Relaxed structures: HfFe4Ge6

In HfFe4Ge6, one Hf atom in 4 was replaced by Ti or Ta. All runs used one cell of 44 atoms, in which the atoms and the lattice relaxed.

HfFe4Ge6 (I-42m), relaxed in PBEsol:
{"group": "I-42m", "cell": {"a": 6.049, "c": 8.638}, "sites": [["Fe", "8i", 0.174, 0.174, 0.5781], ["Ge", "4c", 0, 0.5, 0], ["Ge", "8i", 0.1768, 0.1768, 0.2936], ["Hf", "2a", 0, 0, 0]]}

HfFe4Ge6 (I-42m), relaxed in HSE06:
{"group": "I-42m", "cell": {"a": 6.031, "c": 8.612}, "sites": [["Fe", "8i", 0.174, 0.174, 0.5792], ["Ge", "4c", 0, 0.5, 0], ["Ge", "8i", 0.1773, 0.1773, 0.2948], ["Hf", "2a", 0, 0, 0]]}

HfFe4Ge6 (I-42m), relaxed in HISS+SOC:
{"group": "I-42m", "cell": {"a": 5.988, "c": 8.552}, "sites": [["Fe", "8i", 0.1737, 0.1737, 0.5798], ["Ge", "4c", 0, 0.5, 0], ["Ge", "8i", 0.1778, 0.1778, 0.2956], ["Hf", "2a", 0, 0, 0]]}

Ti substituting for Hf in HfFe4Ge6 (I-42m), 1 in 4, relaxed in r2SCAN:
{"group": "I-4m2", "cell": {"a": 8.568, "c": 17.322}, "sites": [["Fe", "8i", 0, 0.1745, 0.2896], ["Fe", "8i", 0, 0.1748, 0.7888], ["Fe", "8i", 0, 0.3238, 0.0389], ["Fe", "8i", 0, 0.3259, 0.5393], ["Ge", "8g", 0.2488, 0.2488, 0], ["Ge", "8h", 0.2494, 0.2506, 0.25], ["Ge", "8i", 0, 0.1724, 0.1455], ["Ge", "8i", 0, 0.1763, 0.6467], ["Ge", "8i", 0, 0.3234, 0.8966], ["Ge", "8i", 0, 0.3245, 0.3971], ["Hf", "2b", 0, 0, 0.5], ["Hf", "2c", 0, 0.5, 0.25], ["Hf", "2d", 0, 0.5, 0.75], ["Ti", "2a", 0, 0, 0]]}

Ti substituting for Hf in HfFe4Ge6 (I-42m), 1 in 4, relaxed in PBEsol:
{"group": "I-4m2", "cell": {"a": 8.537, "c": 17.291}, "sites": [["Fe", "8i", 0, 0.174, 0.2892], ["Fe", "8i", 0, 0.1744, 0.7887], ["Fe", "8i", 0, 0.3248, 0.0387], ["Fe", "8i", 0, 0.326, 0.5391], ["Ge", "8g", 0.2487, 0.2487, 0], ["Ge", "8h", 0.2495, 0.2505, 0.25], ["Ge", "8i", 0, 0.1732, 0.1453], ["Ge", "8i", 0, 0.1768, 0.6466], ["Ge", "8i", 0, 0.3227, 0.8966], ["Ge", "8i", 0, 0.3236, 0.3969], ["Hf", "2b", 0, 0, 0.5], ["Hf", "2c", 0, 0.5, 0.25], ["Hf", "2d", 0, 0.5, 0.75], ["Ti", "2a", 0, 0, 0]]}

Ti substituting for Hf in HfFe4Ge6 (I-42m), 1 in 4, relaxed in HSE06:
{"group": "I-4m2", "cell": {"a": 8.508, "c": 17.233}, "sites": [["Fe", "8i", 0, 0.1734, 0.2895], ["Fe", "8i", 0, 0.175, 0.7893], ["Fe", "8i", 0, 0.3253, 0.5396], ["Fe", "8i", 0, 0.3254, 0.0391], ["Ge", "8g", 0.2485, 0.2485, 0], ["Ge", "8h", 0.2495, 0.2505, 0.25], ["Ge", "8i", 0, 0.1737, 0.1457], ["Ge", "8i", 0, 0.1774, 0.6473], ["Ge", "8i", 0, 0.3226, 0.3974], ["Ge", "8i", 0, 0.3226, 0.8973], ["Hf", "2b", 0, 0, 0.5], ["Hf", "2c", 0, 0.5, 0.25], ["Hf", "2d", 0, 0.5, 0.75], ["Ti", "2a", 0, 0, 0]]}

Ti substituting for Hf in HfFe4Ge6 (I-42m), 1 in 4, relaxed in HISS+SOC:
{"group": "I-4m2", "cell": {"a": 8.446, "c": 17.121}, "sites": [["Fe", "8i", 0, 0.1738, 0.7897], ["Fe", "8i", 0, 0.1742, 0.29], ["Fe", "8i", 0, 0.3253, 0.0393], ["Fe", "8i", 0, 0.326, 0.5403], ["Ge", "8g", 0.2487, 0.2487, 0], ["Ge", "8h", 0.2496, 0.2504, 0.25], ["Ge", "8i", 0, 0.175, 0.1463], ["Ge", "8i", 0, 0.1775, 0.6477], ["Ge", "8i", 0, 0.3219, 0.8975], ["Ge", "8i", 0, 0.3226, 0.398], ["Hf", "2b", 0, 0, 0.5], ["Hf", "2c", 0, 0.5, 0.25], ["Hf", "2d", 0, 0.5, 0.75], ["Ti", "2a", 0, 0, 0]]}

Ta substituting for Hf in HfFe4Ge6 (I-42m), 1 in 4, relaxed in r2SCAN:
{"group": "I-4m2", "cell": {"a": 8.574, "c": 17.312}, "sites": [["Fe", "8i", 0, 0.1757, 0.2905], ["Fe", "8i", 0, 0.1762, 0.7873], ["Fe", "8i", 0, 0.3131, 0.0377], ["Fe", "8i", 0, 0.3287, 0.5391], ["Ge", "8g", 0.2487, 0.2487, 0.5], ["Ge", "8h", 0.249, 0.251, 0.25], ["Ge", "8i", 0, 0.1688, 0.1462], ["Ge", "8i", 0, 0.1765, 0.6461], ["Ge", "8i", 0, 0.323, 0.896], ["Ge", "8i", 0, 0.3301, 0.3978], ["Hf", "2b", 0, 0, 0.5], ["Hf", "2c", 0, 0.5, 0.25], ["Hf", "2d", 0, 0.5, 0.75], ["Ta", "2a", 0, 0, 0]]}

Ta substituting for Hf in HfFe4Ge6 (I-42m), 1 in 4, relaxed in PBEsol:
{"group": "I-4m2", "cell": {"a": 8.542, "c": 17.282}, "sites": [["Fe", "8i", 0, 0.1755, 0.2903], ["Fe", "8i", 0, 0.1755, 0.7872], ["Fe", "8i", 0, 0.3147, 0.0375], ["Fe", "8i", 0, 0.3288, 0.5388], ["Ge", "8g", 0.2486, 0.2486, 0.5], ["Ge", "8h", 0.2491, 0.2509, 0.25], ["Ge", "8i", 0, 0.1703, 0.1461], ["Ge", "8i", 0, 0.1769, 0.6459], ["Ge", "8i", 0, 0.3221, 0.8959], ["Ge", "8i", 0, 0.3288, 0.3975], ["Hf", "2b", 0, 0, 0.5], ["Hf", "2c", 0, 0.5, 0.25], ["Hf", "2d", 0, 0.5, 0.75], ["Ta", "2a", 0, 0, 0]]}

Ta substituting for Hf in HfFe4Ge6 (I-42m), 1 in 4, relaxed in HSE06:
{"group": "I-4m2", "cell": {"a": 8.517, "c": 17.228}, "sites": [["Fe", "8i", 0, 0.1758, 0.2905], ["Fe", "8i", 0, 0.1762, 0.7873], ["Fe", "8i", 0, 0.3131, 0.0376], ["Fe", "8i", 0, 0.3284, 0.539], ["Ge", "8g", 0.2489, 0.2489, 0.5], ["Ge", "8h", 0.2491, 0.2509, 0.25], ["Ge", "8i", 0, 0.1698, 0.1465], ["Ge", "8i", 0, 0.1774, 0.6465], ["Ge", "8i", 0, 0.3222, 0.8963], ["Ge", "8i", 0, 0.3289, 0.3982], ["Hf", "2b", 0, 0, 0.5], ["Hf", "2c", 0, 0.5, 0.25], ["Hf", "2d", 0, 0.5, 0.75], ["Ta", "2a", 0, 0, 0]]}
